Hg6S5Se (Pmm2)

Hg6S5Se was modelled from Zn6S5Se (Pmm2; itself made from ZnS by substitution) by replacing Zn by Hg.

Structure relaxed by r2SCAN in our DFT code. Relaxed separately: PBEsol (our DFT code).

Computing times, on virtual CPUs of a shared AMD EPYC server
Method | k-points | One run
r2SCAN (our DFT code) | 6×2×4 | 1.8 min on 1 CPU
PBEsol (our DFT code) | 6×2×4 | 57 s on 1 CPU
r2SCAN+D4 (VASP) | 6×2×4 | not given
TASK (VASP) | 6×2×4 | not given
HSE06 (VASP) | 5×2×3 | not given
One run is the wall time to compute the 12-atom cell from scratch, at fixed geometry with those k-points, plus any analysis of its bands, orbitals and charges, which differs between methods. Semilocal runs correct the energies, forces and stresses of HSE06 (VASP) for a coarse k-mesh, and a single run's time leaves them out.

The formation energy's elemental references include the S8 molecule. For the thermal conductivity, force constants were fitted to randomly displaced supercells, with k-meshes of their own, for the phonons' Boltzmann equation with three-phonon, four-phonon and isotope scattering. The crystal is perfect, ordered and at its 0 K volume, and conduction and scattering by electrons are left out. With PBEsol, half of about 90 measured crystals came within a fifth and nine in ten within a factor of 1.7, not counting the softest and most anharmonic, for which no value is given. Heat that tunnels between modes is added, by Wigner's formula. Where a gap was too narrow for Born charges, long-range dipole forces are left out, which in tests changed a value by up to about 10%. Where vibrations are sensitive to thermal motion, as here, PBEsol has typically come out a sixth too low. A random alloy can conduct several times less than an ordered one, and tens of times less if its masses differ widely.

Property | r2SCAN | PBEsol
Formation energy (eV/atom) | −0.230 | −0.199
Volume per atom (Å³) | 26.60 | 25.91
Mean lattice thermal conductivity at 300 K (W/(m K)) | n/a | 1.0

It has no band gap in r2SCAN.

At 0 K, r2SCAN finds no imaginary vibration at the zone centre.

The crystal is orthorhombic, Pmm2 (No. 25), with a = 4.218 Å, b = 12.673 Å, c = 5.972 Å. Its sites are S 2h (1/2, 0.3289, 0.249), 2g (0, 0.1631, 0.750), 1c (1/2, 0, 0.253); Hg 2g (0, 0.3266, 0.002), 2h (1/2, 0.1655, 0.505), 1a (0, 0, 0.008), 1d (1/2, 1/2, 0.477); Se 1b (0, 1/2, 0.750).